Monoclinic Co2InSb from first principles

The starting structure is that of CoGe (C2/m), with Ge replaced by equal parts of In and Sb in one ordered arrangement.

PBEsol: plane-wave DFT (VASP), gave the structure
MACE-MPA-0: machine-learned potential, relaxed for itself

Computing times, on virtual CPUs of a shared server
Method | k-points | One run
PBEsol (VASP) | 10×10×8 | 4.5 min on 6 CPUs
MACE-MPA-0 | n/a | under 1 s on 1 CPU
One run is the wall time to compute the 8-atom cell from scratch, at fixed geometry with those k-points, plus any analysis of its bands, orbitals and charges, which differs between methods.

The density of states is a broadened average over interpolated bands, and can be 20% or more from the value at the Fermi level itself. The properties listed below are for a state with no moment on Co.

The crystal is monoclinic (C2/m). Its primitive cell in JSON:
{"lattice_angstrom": [[6.0989, -2.0708, 0.0656], [6.0989, 2.0708, 0.0656], [-0.7905, 0.0, 5.0421]], "species": ["Co", "Co", "Co", "Co", "In", "In", "Sb", "Sb"], "fractional": [[0.0, 0.0, 0.0], [0.0, 0.0, 0.5], [0.8004, 0.8004, 0.6894], [0.1996, 0.1996, 0.3106], [0.5702, 0.5702, 0.2793], [0.4298, 0.4298, 0.7207], [0.8206, 0.8206, 0.2], [0.1794, 0.1794, 0.8]]}

At 0 K, MACE-MPA-0 finds no imaginary vibration in a supercell of 64 atoms.

Method | Formation energy (eV/atom) | Volume per atom (Å³) | Bulk modulus (GPa) | Density of states at E_F (states/eV per atom)
PBEsol | −0.038 | 15.95 | n/a | 0.75
MACE-MPA-0 | 0.004 | 16.69 | 106 | n/a

It has no band gap in PBEsol, and the states at the Fermi level are mainly Co d.